Relaxed structures: MnFeCo2Ni4

In MnFeCo2Ni4, one Ni atom in 16 (next to 4 Co, 2 Fe, 2 Mn and 4 Ni) was replaced by Pd or Au. All runs used one cell of 32 atoms, in which the atoms and the lattice relaxed.

Pd substituting for Ni (next to 4 Co, 2 Fe, 2 Mn and 4 Ni) in MnFeCo2Ni4 (P-4m2), 1 in 16, spin-polarized, relaxed in r2SCAN:
32
Lattice="0 7.1756 0 -7.0894 0 0 -3.5447 3.5878 7.0748" pbc="T T T"
Fe -3.545 0.014 0.004
Fe -3.545 3.574 0.004
Ni -3.545 1.794 1.739
Co -5.282 3.622 1.716
Co -1.807 3.622 1.716
Ni -7.089 5.382 1.729
Ni -3.545 5.382 1.736
Co -5.282 7.142 1.716
Co -1.807 7.142 1.716
Pd -7.089 1.794 1.755
Mn -3.545 3.577 3.537
Ni -5.293 5.382 3.543
Ni -1.796 5.382 3.543
Mn -3.545 7.187 3.537
Mn -7.089 3.648 3.557
Mn -7.089 7.116 3.557
Ni -5.298 8.97 3.574
Ni -1.792 8.97 3.574
Ni -8.862 3.589 5.34
Ni -5.317 3.589 5.34
Ni -8.862 7.175 5.34
Ni -5.317 7.175 5.34
Co -7.089 8.97 5.33
Co -7.089 5.382 5.363
Co -3.545 5.382 5.352
Co -3.545 8.97 5.352
Ni -8.844 5.382 7.049
Ni -5.335 5.382 7.049
Fe -3.545 7.232 7.055
Ni -8.839 8.97 7.063
Ni -5.34 8.97 7.063
Fe -3.545 10.707 7.055

Pd substituting for Ni (next to 4 Co, 2 Fe, 2 Mn and 4 Ni) in MnFeCo2Ni4 (P-4m2), 1 in 16, spin-polarized, relaxed in PBEsol:
32
Lattice="0 7.0725 0 -7.0605 0 0 -3.5303 3.5363 6.9299" pbc="T T T"
Pd -7.061 1.768 1.725
Ni -3.53 1.768 1.718
Co -5.261 3.566 1.7
Co -1.799 3.566 1.7
Ni -7.061 5.304 1.715
Ni -3.53 5.304 1.712
Co -5.261 7.043 1.7
Co -1.799 7.043 1.7
Mn -3.53 3.542 3.472
Mn -7.061 3.578 3.498
Ni -5.283 5.304 3.469
Ni -1.777 5.304 3.469
Mn -7.061 7.031 3.498
Mn -3.53 7.067 3.472
Ni -5.263 8.841 3.495
Ni -1.797 8.841 3.495
Ni -8.826 3.537 5.214
Ni -5.295 3.537 5.214
Co -7.061 5.304 5.224
Co -3.53 5.304 5.242
Ni -8.826 7.072 5.214
Ni -5.295 7.072 5.214
Co -7.06 8.841 5.217
Co -3.53 8.841 5.227
Fe -7.06 3.533 6.923
Ni -8.792 5.304 6.904
Ni -5.329 5.304 6.904
Fe -7.06 7.076 6.923
Fe -3.53 7.113 6.896
Ni -8.818 8.841 6.922
Ni -5.303 8.841 6.922
Fe -3.53 10.568 6.896

Pd substituting for Ni (next to 4 Co, 2 Fe, 2 Mn and 4 Ni) in MnFeCo2Ni4 (P-4m2), 1 in 16, spin-polarized, relaxed in r2SCAN+rVV10:
32
Lattice="0 7.1516 0 -7.059 0 0 -3.5295 3.5758 7.0511" pbc="T T T"
Fe -3.529 0.013 0.004
Fe -3.529 3.563 0.004
Pd -7.059 1.788 1.749
Ni -3.529 1.788 1.734
Co -5.26 3.609 1.712
Co -1.799 3.609 1.712
Ni -7.059 5.364 1.724
Ni -3.529 5.364 1.731
Co -5.26 7.118 1.712
Co -1.799 7.118 1.712
Mn -7.059 3.634 3.545
Mn -3.529 3.566 3.526
Ni -5.271 5.364 3.533
Ni -1.788 5.364 3.533
Mn -7.059 7.093 3.545
Mn -3.529 7.162 3.526
Ni -5.275 8.94 3.562
Ni -1.784 8.94 3.562
Ni -8.824 3.577 5.321
Ni -5.294 3.577 5.321
Co -7.059 5.364 5.343
Co -3.529 5.364 5.334
Ni -8.824 7.151 5.321
Ni -5.294 7.151 5.321
Co -7.059 8.94 5.313
Co -3.529 8.94 5.332
Ni -8.805 5.364 7.025
Ni -5.313 5.364 7.025
Fe -3.529 7.207 7.031
Ni -8.802 8.94 7.038
Ni -5.316 8.94 7.038
Fe -3.529 10.672 7.031

Au substituting for Ni (next to 4 Co, 2 Fe, 2 Mn and 4 Ni) in MnFeCo2Ni4 (P-4m2), 1 in 16, spin-polarized, relaxed in r2SCAN:
32
Lattice="0 7.2238 0 -7.0688 0 0 -3.5344 3.6119 7.0953" pbc="T T T"
Fe -3.534 0.011 0.004
Fe -3.534 3.601 0.004
Ni -3.534 1.806 1.745
Co -5.257 3.66 1.719
Co -1.812 3.66 1.719
Ni -7.069 5.418 1.732
Ni -3.534 5.418 1.739
Co -5.257 7.176 1.719
Co -1.812 7.176 1.719
Au -7.069 1.806 1.771
Mn -3.534 3.605 3.547
Mn -3.534 7.231 3.547
Mn -7.069 3.696 3.582
Ni -5.272 5.418 3.56
Ni -1.797 5.418 3.56
Mn -7.069 7.139 3.582
Ni -5.272 9.03 3.601
Ni -1.797 9.03 3.601
Co -7.069 9.03 5.348
Ni -8.836 3.614 5.357
Ni -5.302 3.614 5.357
Co -7.069 5.418 5.385
Co -3.534 5.418 5.363
Ni -8.836 7.222 5.357
Ni -5.302 7.222 5.357
Co -3.534 9.03 5.359
Ni -8.812 5.418 7.058
Ni -5.326 5.418 7.058
Fe -3.534 7.304 7.06
Ni -8.811 9.03 7.073
Ni -5.327 9.03 7.073
Fe -3.534 10.755 7.06

Au substituting for Ni (next to 4 Co, 2 Fe, 2 Mn and 4 Ni) in MnFeCo2Ni4 (P-4m2), 1 in 16, spin-polarized, relaxed in PBEsol:
32
Lattice="0 7.1044 0 -7.0659 0 0 -3.5329 3.5522 6.9495" pbc="T T T"
Au -7.066 1.776 1.732
Ni -3.533 1.776 1.721
Co -5.254 3.595 1.702
Co -1.812 3.595 1.702
Ni -7.066 5.328 1.716
Ni -3.533 5.328 1.714
Co -5.254 7.062 1.702
Co -1.812 7.062 1.702
Mn -7.066 3.619 3.526
Mn -3.533 3.561 3.482
Ni -5.282 5.328 3.482
Ni -1.784 5.328 3.482
Mn -7.066 7.037 3.526
Mn -3.533 7.096 3.482
Ni -5.258 8.881 3.516
Ni -1.808 8.881 3.516
Ni -8.833 3.553 5.231
Ni -5.299 3.553 5.231
Ni -8.833 7.103 5.231
Ni -5.299 7.103 5.231
Co -7.066 8.881 5.236
Co -3.533 8.881 5.237
Co -7.066 5.328 5.252
Co -3.533 5.328 5.258
Ni -8.79 5.328 6.914
Ni -5.342 5.328 6.914
Fe -7.066 7.111 6.942
Fe -3.533 7.169 6.896
Ni -8.822 8.881 6.938
Ni -5.31 8.881 6.938
Fe -3.533 10.592 6.896
Fe -7.066 10.65 6.942

Au substituting for Ni (next to 4 Co, 2 Fe, 2 Mn and 4 Ni) in MnFeCo2Ni4 (P-4m2), 1 in 16, spin-polarized, relaxed in r2SCAN+rVV10:
32
Lattice="0 7.1949 0 -7.0442 0 0 -3.5221 3.5974 7.0697" pbc="T T T"
Fe -3.522 0.01 0.003
Fe -3.522 3.587 0.003
Ni -3.522 1.799 1.739
Co -5.238 3.645 1.715
Co -1.806 3.645 1.715
Ni -7.044 5.396 1.726
Ni -3.522 5.396 1.733
Co -5.238 7.147 1.715
Co -1.806 7.147 1.715
Au -7.044 1.799 1.764
Mn -3.522 3.591 3.535
Ni -5.253 5.396 3.548
Ni -1.791 5.396 3.548
Mn -3.522 7.201 3.535
Mn -7.044 3.68 3.57
Mn -7.044 7.112 3.57
Ni -5.255 8.994 3.587
Ni -1.79 8.994 3.587
Ni -8.805 3.599 5.337
Ni -5.283 3.599 5.337
Co -3.522 5.396 5.344
Ni -8.805 7.193 5.337
Ni -5.283 7.193 5.337
Co -7.044 8.994 5.328
Co -3.522 8.994 5.338
Co -7.044 5.396 5.364
Ni -8.781 5.396 7.032
Ni -5.307 5.396 7.032
Fe -3.522 7.274 7.033
Ni -8.78 8.994 7.048
Ni -5.308 8.994 7.048
Fe -3.522 10.713 7.033
